Relaxed structures: RuCuAl

A uniaxial stress strained RuCuAl along [001]. Positive strain is tensile. Indices refer to the conventional cell of the ordered crystal (Fmmm). The atoms and the rest of the lattice relaxed, so that the only stress is the imposed one.

RuCuAl (Fmmm), +0.8% uniaxial strain along [001], relaxed in PBEsol (VASP):
{"group": "Fmmm", "cell": {"a": 4.627, "b": 7.625, "c": 9.033}, "sites": [["Al", "8i", 0, 0, 0.3589], ["Cu", "8f", 0.25, 0.25, 0.25], ["Ru", "8h", 0, 0.1537, 0]]}

RuCuAl (Fmmm), +1.6% uniaxial strain along [001], relaxed in PBEsol (VASP):
{"group": "Fmmm", "cell": {"a": 4.621, "b": 7.597, "c": 9.105}, "sites": [["Al", "8i", 0, 0, 0.3602], ["Cu", "8f", 0.25, 0.25, 0.25], ["Ru", "8h", 0, 0.1546, 0]]}

RuCuAl (Fmmm), +2.4% uniaxial strain along [001], relaxed in PBEsol (VASP):
{"group": "Fmmm", "cell": {"a": 4.616, "b": 7.569, "c": 9.176}, "sites": [["Al", "8i", 0, 0, 0.3615], ["Cu", "8f", 0.25, 0.25, 0.25], ["Ru", "8h", 0, 0.1555, 0]]}

RuCuAl (Fmmm), +2.4% uniaxial strain along [001], other dimensions held, relaxed in PBEsol (VASP):
{"group": "Fmmm", "cell": {"a": 4.634, "b": 7.653, "c": 9.176}, "sites": [["Al", "8i", 0, 0, 0.3605], ["Cu", "8f", 0.25, 0.25, 0.25], ["Ru", "8h", 0, 0.1541, 0]]}
